Nb8TeSe3 (I4mm)

This crystal was derived from Ta2Se (P4/nmm) by replacing Ta by Nb, then replacing 25% of the Se by Te in an ordered pattern.

r2SCAN+D3(BJ): meta-GGA DFT, gave the structure
HISS: hybrid DFT, at the r2SCAN+D3(BJ) geometry
rVV10: plane-wave DFT, relaxed for itself

Computing times, on virtual CPUs of a shared AMD EPYC server
Method | k-points | One run
r2SCAN+D3(BJ) | 6×6×6 | 92 s on 1 CPU
rVV10 | 6×6×6 | 89 s on 1 CPU
r2SCAN+D3(BJ)-ATM | 6×6×6 | 54 s on 1 CPU
HISS | 6×6×6 | 83 s on 12 CPUs
One run is the wall time to compute the 12-atom cell from scratch, at fixed geometry with those k-points, plus any analysis of its bands, orbitals and charges, which differs between methods.

HISS tends to make a metal's bands too wide and its moments too large, so a GGA is often nearer to measurement. HISS is a doubly range-separated hybrid on PBE, with exact exchange only at middle range. The density of states is a broadened average over interpolated bands, and can be 20% or more from the value at the Fermi level itself.

The crystal is tetragonal (I4mm). Its primitive cell in POSCAR format:
Nb8TeSe3
1.0
-3.399 3.399 0
-3.399 -3.399 0
3.399 0 10.1895
Te Se Nb
1 3 8
Direct
0.9396 0.9396 0.3792
0.4215 0.4215 0.343
0.5743 0.0743 0.6486
0.0743 0.5743 0.6486
0.787 0.787 0.0739
0.285 0.285 0.0701
0.7122 0.2122 0.9244
0.2122 0.7122 0.9244
0.1308 0.1308 0.7616
0.6308 0.6308 0.7616
0.3662 0.8662 0.2323
0.8662 0.3662 0.2323

At 0 K, r2SCAN+D3(BJ) finds no imaginary vibration at the zone centre.

Property | Method and value
Formation energy (eV/atom) | r2SCAN+D3(BJ) gives −0.555, rVV10 gives −0.423
Volume per atom (Å³) | r2SCAN+D3(BJ) gives 19.62, rVV10 gives 20.66
Bulk modulus (GPa) | rVV10 gives 70
Density of states within 0.4 eV of E_F (states/eV per atom) | r2SCAN+D3(BJ) gives 0.56, HISS gives 0.46, rVV10 gives 0.64
Shear modulus (GPa) | rVV10 gives 36

It has no band gap in r2SCAN+D3(BJ), and the states at the Fermi level are mainly Nb d. It has none in HISS either.